Relaxed structures from a DFT study of C on Sr's site in SrTiO3 (Pm-3m)

They can include metastable forms and reference structures, such as a clean host or a free molecule. Learned potentials proposed many of the starting structures, and made any amorphous part.

A periodic cell (CO36Sr11Ti12), relaxed in DD-RSH-CAM:
60
Lattice="3.9067 7.8133 3.9067 3.9067 3.9067 -7.8133 -3.9067 7.8133 -3.9067" pbc="T T T"
O 1.984 11.736 -9.625
O 1.99 6.056 -7.762
O 1.906 9.713 -7.776
O -1.873 9.856 -7.766
Sr -0.042 11.714 -7.829
Sr 3.863 15.626 -7.805
O 2.04 13.753 -7.748
Ti 2.072 5.827 -5.958
O -1.8 7.852 -5.946
Ti 5.713 9.621 -5.916
Ti -2.028 9.71 -5.89
Ti 1.871 9.754 -5.919
O 3.933 9.836 -5.908
O 1.96 11.736 -5.873
O 0.026 13.702 -5.893
Ti 1.92 13.667 -5.905
O 3.919 17.527 -5.86
O 1.932 3.933 -5.845
O 0.033 9.821 -5.782
O 3.938 5.966 -5.731
O 1.955 7.853 -5.735
O 3.972 13.58 -5.724
O 1.985 15.616 -5.72
Sr 0.017 11.68 -3.986
Sr 0.045 3.919 -3.935
O 1.899 5.834 -3.862
O -1.76 5.901 -3.853
Sr 0.03 7.824 -3.94
Sr 3.838 7.78 -3.861
O -1.911 9.805 -3.868
Sr 3.893 11.712 -3.898
Sr 3.889 15.671 -3.939
O 5.681 9.597 -3.837
O 2.021 9.867 -3.837
O 1.817 13.606 -3.796
Ti -2.024 5.955 -2.056
Ti -1.965 9.697 -2.062
O 0.032 2.1 -2.046
Ti 1.905 5.831 -1.998
O 1.986 7.845 -1.975
O 0.002 9.728 -1.955
Ti 1.933 9.764 -1.973
Ti 5.879 9.809 -2.021
O -1.843 11.747 -1.987
O 3.908 13.64 -2.01
Ti 2.097 13.703 -1.956
O 1.988 3.963 -1.854
O 0.025 5.879 -1.823
O 3.891 9.826 -1.821
O 1.832 11.776 -1.8
O -0.083 14.06 -1.624
Sr -0.029 3.887 -0.093
Sr -0.055 7.841 -0.057
Sr 3.927 7.841 -0.122
O 2.058 5.96 0.092
O 1.889 9.628 0.1
Ti 1.954 9.905 1.944
O 1.939 11.722 1.897
O 2.31 7.737 2.281
C 3.459 7.384 2.871
